Relaxed structures: TaSe2

A uniaxial stress strained TaSe2 along [11-20]. Positive strain is tensile. The atoms and the rest of the lattice relaxed, so that the only stress is the imposed one.

TaSe2 (R3m), -1% uniaxial strain along [11-20], relaxed in r2SCAN+D3(BJ):
{"group": "Cm", "cell": {"a": 6.019, "b": 3.432, "c": 12.79, "beta": 98.81}, "sites": [["Se", "2a", 0.0422, 0.5, 0.63], ["Se", "2a", 0.2102, 0.5, 0.1304], ["Se", "2a", 0.2896, 0, 0.8703], ["Se", "2a", 0.4571, 0, 0.3684], ["Ta", "2a", 0.1672, 0, 0.499], ["Ta", "2a", 0.4999, 0.5, 0.0004]]}

TaSe2 (R3m), -1% uniaxial strain along [11-20], relaxed in rVV10:
{"group": "Cm", "cell": {"a": 6.104, "b": 3.48, "c": 12.901, "beta": 98.85}, "sites": [["Se", "2a", 0.0427, 0.5, 0.6315], ["Se", "2a", 0.2107, 0.5, 0.1322], ["Se", "2a", 0.289, 0, 0.8687], ["Se", "2a", 0.4567, 0, 0.3668], ["Ta", "2a", 0.1672, 0, 0.4989], ["Ta", "2a", 0.4999, 0.5, 0.0005]]}

TaSe2 (R3m), -1% uniaxial strain along [11-20], relaxed in HSE06+D3(BJ):
{"group": "Cm", "cell": {"a": 5.907, "b": 3.369, "c": 12.232, "beta": 99.06}, "sites": [["Se", "2a", 0.0441, 0.5, 0.636], ["Se", "2a", 0.2128, 0.5, 0.1381], ["Se", "2a", 0.2875, 0, 0.8634], ["Se", "2a", 0.4548, 0, 0.3617], ["Ta", "2a", 0.0003, 0, 0.0009], ["Ta", "2a", 0.1667, 0, 0.4984]]}

TaSe2 (R3m), -0.5% uniaxial strain along [11-20], relaxed in r2SCAN+D3(BJ):
{"group": "Cm", "cell": {"a": 6.012, "b": 3.449, "c": 12.784, "beta": 98.91}, "sites": [["Se", "2a", 0.0428, 0.5, 0.63], ["Se", "2a", 0.2101, 0.5, 0.1303], ["Se", "2a", 0.2899, 0, 0.8704], ["Se", "2a", 0.4567, 0, 0.3685], ["Ta", "2a", 0.1668, 0, 0.499], ["Ta", "2a", 0.5, 0.5, 0.0004]]}

TaSe2 (R3m), -0.5% uniaxial strain along [11-20], relaxed in rVV10:
{"group": "Cm", "cell": {"a": 6.096, "b": 3.497, "c": 12.892, "beta": 98.95}, "sites": [["Se", "2a", 0.0432, 0.5, 0.6314], ["Se", "2a", 0.2107, 0.5, 0.1321], ["Se", "2a", 0.2893, 0, 0.8688], ["Se", "2a", 0.4562, 0, 0.3669], ["Ta", "2a", 0, 0, 0.0005], ["Ta", "2a", 0.1667, 0, 0.4989]]}

TaSe2 (R3m), -0.5% uniaxial strain along [11-20], relaxed in HSE06+D3(BJ):
{"group": "Cm", "cell": {"a": 5.901, "b": 3.386, "c": 12.226, "beta": 99.15}, "sites": [["Se", "2a", 0.0446, 0.5, 0.6359], ["Se", "2a", 0.2127, 0.5, 0.138], ["Se", "2a", 0.2878, 0, 0.8636], ["Se", "2a", 0.4544, 0, 0.3618], ["Ta", "2a", 0.0003, 0, 0.001], ["Ta", "2a", 0.1664, 0, 0.4984]]}

TaSe2 (R3m), +0.5% uniaxial strain along [11-20], relaxed in r2SCAN+D3(BJ):
{"group": "Cm", "cell": {"a": 5.995, "b": 3.484, "c": 12.773, "beta": 99.11}, "sites": [["Se", "2a", 0.0443, 0.5, 0.6314], ["Se", "2a", 0.2095, 0.5, 0.1294], ["Se", "2a", 0.29, 0, 0.8699], ["Se", "2a", 0.4562, 0, 0.3702], ["Ta", "2a", 0.3341, 0.5, 0.501], ["Ta", "2a", 0.4998, 0.5, 0.9996]]}

TaSe2 (R3m), +0.5% uniaxial strain along [11-20], relaxed in rVV10:
{"group": "Cm", "cell": {"a": 6.08, "b": 3.533, "c": 12.875, "beta": 99.17}, "sites": [["Se", "2a", 0.0448, 0.5, 0.6331], ["Se", "2a", 0.2101, 0.5, 0.1309], ["Se", "2a", 0.2895, 0, 0.8681], ["Se", "2a", 0.4556, 0, 0.3687], ["Ta", "2a", 0.3341, 0.5, 0.5012], ["Ta", "2a", 0.4998, 0.5, 0.9994]]}

TaSe2 (R3m), +0.5% uniaxial strain along [11-20], relaxed in HSE06+D3(BJ):
{"group": "Cm", "cell": {"a": 5.887, "b": 3.42, "c": 12.216, "beta": 99.34}, "sites": [["Se", "2a", 0.0464, 0.5, 0.6381], ["Se", "2a", 0.2119, 0.5, 0.1361], ["Se", "2a", 0.2875, 0, 0.8623], ["Se", "2a", 0.4542, 0, 0.3643], ["Ta", "2a", 0.3342, 0.5, 0.5017], ["Ta", "2a", 0.4997, 0.5, 0.999]]}

TaSe2 (R3m), +1% uniaxial strain along [11-20], relaxed in r2SCAN+D3(BJ):
{"group": "Cm", "cell": {"a": 5.987, "b": 3.501, "c": 12.767, "beta": 99.21}, "sites": [["Se", "2a", 0.0447, 0.5, 0.6313], ["Se", "2a", 0.2092, 0.5, 0.1292], ["Se", "2a", 0.2901, 0, 0.87], ["Se", "2a", 0.4556, 0, 0.3703], ["Ta", "2a", 0.3345, 0.5, 0.501], ["Ta", "2a", 0.4996, 0.5, 0.9996]]}

TaSe2 (R3m), +1% uniaxial strain along [11-20], relaxed in rVV10:
{"group": "Cm", "cell": {"a": 6.072, "b": 3.55, "c": 12.867, "beta": 99.27}, "sites": [["Se", "2a", 0.0453, 0.5, 0.6331], ["Se", "2a", 0.2098, 0.5, 0.1308], ["Se", "2a", 0.2895, 0, 0.8682], ["Se", "2a", 0.4551, 0, 0.3688], ["Ta", "2a", 0.3345, 0.5, 0.5012], ["Ta", "2a", 0.4996, 0.5, 0.9994]]}

TaSe2 (R3m), +1% uniaxial strain along [11-20], relaxed in HSE06+D3(BJ):
{"group": "Cm", "cell": {"a": 5.88, "b": 3.437, "c": 12.211, "beta": 99.43}, "sites": [["Se", "2a", 0.0469, 0.5, 0.638], ["Se", "2a", 0.2116, 0.5, 0.136], ["Se", "2a", 0.2875, 0, 0.8624], ["Se", "2a", 0.4536, 0, 0.3644], ["Ta", "2a", 0.3345, 0.5, 0.5017], ["Ta", "2a", 0.4996, 0.5, 0.999]]}

TaSe2 (R3m), +1% uniaxial strain along [11-20], other dimensions held, relaxed in r2SCAN+D3(BJ):
{"group": "Cm", "cell": {"a": 6.004, "b": 3.501, "c": 12.779, "beta": 99.01}, "sites": [["Se", "2a", 0.0432, 0.5, 0.6295], ["Se", "2a", 0.2091, 0.5, 0.1297], ["Se", "2a", 0.2916, 0, 0.8711], ["Se", "2a", 0.4562, 0, 0.369], ["Ta", "2a", 0.0004, 0, 0.0004], ["Ta", "2a", 0.1656, 0, 0.499]]}

TaSe2 (R3m), +1% uniaxial strain along [11-20], other dimensions held, relaxed in rVV10:
{"group": "Cm", "cell": {"a": 6.088, "b": 3.55, "c": 12.883, "beta": 99.06}, "sites": [["Se", "2a", 0.0437, 0.5, 0.6309], ["Se", "2a", 0.2097, 0.5, 0.1314], ["Se", "2a", 0.2911, 0, 0.8695], ["Se", "2a", 0.4557, 0, 0.3673], ["Ta", "2a", 0.0004, 0, 0.0005], ["Ta", "2a", 0.1656, 0, 0.4989]]}

TaSe2 (R3m), +1% uniaxial strain along [11-20], other dimensions held, relaxed in HSE06+D3(BJ):
{"group": "Cm", "cell": {"a": 5.894, "b": 3.437, "c": 12.219, "beta": 99.25}, "sites": [["Se", "2a", 0.0454, 0.5, 0.6354], ["Se", "2a", 0.2118, 0.5, 0.1374], ["Se", "2a", 0.2891, 0, 0.8643], ["Se", "2a", 0.454, 0, 0.3622], ["Ta", "2a", 0.0004, 0, 0.001], ["Ta", "2a", 0.1655, 0, 0.4983]]}
